Relaxed structures: Ir2PtNiSi4

In Ir2PtNiSi4, every Si atom was replaced by Al or Ge. Each began in the structure of Ir2PtNiSi4, and the atoms and the lattice relaxed within its symmetry.

Ir2PtNiAl4 (Pm), relaxed in PBEsol (VASP):
{"group": "Pm", "cell": {"a": 5.209, "b": 3.981, "c": 5.558, "beta": 109.44}, "sites": [["Al", "1a", 0.7019, 0, 0.1104], ["Al", "1a", 0.8796, 0, 0.6331], ["Al", "1b", 0.1066, 0.5, 0.3687], ["Al", "1b", 0.3158, 0.5, 0.8862], ["Ir", "1a", 0.3847, 0, 0.6417], ["Ir", "1b", 0.6197, 0.5, 0.3643], ["Ni", "1b", 0.8005, 0.5, 0.8971], ["Pt", "1a", 0.1913, 0, 0.0984]]}

Ir2PtNiGe4 (Pm), relaxed in PBEsol (VASP):
{"group": "Pm", "cell": {"a": 5.417, "b": 3.637, "c": 6.152, "beta": 90.24}, "sites": [["Ge", "1a", 0.1903, 0, 0.5983], ["Ge", "1a", 0.6888, 0, 0.9114], ["Ge", "1b", 0.3185, 0.5, 0.0758], ["Ge", "1b", 0.8064, 0.5, 0.4186], ["Ir", "1a", 0.4999, 0, 0.3038], ["Ir", "1b", 0.4962, 0.5, 0.7009], ["Ni", "1b", 0.9952, 0.5, 0.7935], ["Pt", "1a", 0.0047, 0, 0.1977]]}

Ir2PtNiAl4 (Pm), held on the lattice of Ir2PtNiSi4, relaxed in PBEsol (VASP):
{"group": "Pm", "cell": {"a": 5.317, "b": 3.491, "c": 5.983, "beta": 90.33}, "sites": [["Al", "1a", 0.1641, 0, 0.6073], ["Al", "1a", 0.6769, 0, 0.9107], ["Al", "1b", 0.3323, 0.5, 0.0702], ["Al", "1b", 0.8322, 0.5, 0.4198], ["Ir", "1a", 0.5195, 0, 0.3107], ["Ir", "1b", 0.4778, 0.5, 0.6823], ["Ni", "1b", 0.9756, 0.5, 0.8098], ["Pt", "1a", 0.0216, 0, 0.1892]]}
